Relaxed structures: In2PAs

The amount of Si in In2PAs was varied, by putting it in place of one In atom (next to 4 As) in cells of 32 and 8 atoms. In each cell the atoms and the lattice relaxed.

Si substituting for In (next to 4 As) in In2PAs (R3m), 6.25% Si, relaxed in r2SCAN (VASP):
{"group": "R3m", "cell": {"a": 8.476, "c": 41.405}, "sites": [["As", "3a", 0, 0, 0.192], ["As", "3a", 0, 0, 0.939], ["As", "9b", 0.0011, 0.5006, 0.1864], ["As", "9b", 0.0216, 0.5108, 0.9368], ["In", "3a", 0, 0, 0.0026], ["In", "3a", 0, 0, 0.4972], ["In", "3a", 0, 0, 0.7497], ["In", "9b", 0.0009, 0.5004, 0.7502], ["In", "9b", 0.0039, 0.502, 0.0017], ["In", "9b", 0.1675, 0.3349, 0.583], ["In", "9b", 0.1678, 0.3356, 0.8321], ["P", "3a", 0, 0, 0.4359], ["P", "3a", 0, 0, 0.6866], ["P", "9b", 0.0001, 0.5, 0.6884], ["P", "9b", 0.1673, 0.3346, 0.7703], ["Si", "3a", 0, 0, 0.2505]]}

Si substituting for In (next to 4 As) in In2PAs (R3m), 6.25% Si, relaxed in PBEsol (VASP):
{"group": "R3m", "cell": {"a": 8.444, "c": 41.256}, "sites": [["As", "3a", 0, 0, 0.1919], ["As", "3a", 0, 0, 0.9392], ["As", "9b", 0.0012, 0.5006, 0.1864], ["As", "9b", 0.0208, 0.5104, 0.937], ["In", "3a", 0, 0, 0.0028], ["In", "3a", 0, 0, 0.4971], ["In", "3a", 0, 0, 0.7496], ["In", "9b", 0.0009, 0.5005, 0.7502], ["In", "9b", 0.0038, 0.5019, 0.0018], ["In", "9b", 0.1675, 0.3351, 0.5829], ["In", "9b", 0.1679, 0.3357, 0.832], ["P", "3a", 0, 0, 0.4357], ["P", "3a", 0, 0, 0.6867], ["P", "9b", 0, 0.5, 0.6884], ["P", "9b", 0.1672, 0.3344, 0.7702], ["Si", "3a", 0, 0, 0.2505]]}

Si substituting for In (next to 4 As) in In2PAs (R3m), 25% Si, spin-polarized, relaxed in r2SCAN (VASP):
8
Lattice="-2.1189 -3.67 0 -2.1189 3.67 0 2.1189 1.2233 -13.2012" pbc="T T T"
In -2.119 1.223 -13.134
As -2.119 1.223 -10.474
Si 0 0 -9.993
As 0 0 -7.611
In 0 2.447 -6.692
P -2.119 -1.223 -4.141
In -2.119 1.223 -3.308
P -2.119 1.223 -0.752

Si substituting for In (next to 4 As) in In2PAs (R3m), 25% Si, spin-polarized, relaxed in PBEsol (VASP):
8
Lattice="-2.1122 -3.6584 0 -2.1122 3.6584 0 2.1122 1.2195 -13.1386" pbc="T T T"
In -2.112 1.219 -13.093
As -2.112 1.219 -10.434
Si 0 0 -9.944
As 0 0 -7.564
In 0 2.439 -6.645
P -2.112 -1.219 -4.108
In -2.112 1.219 -3.302
P -2.112 1.219 -0.75
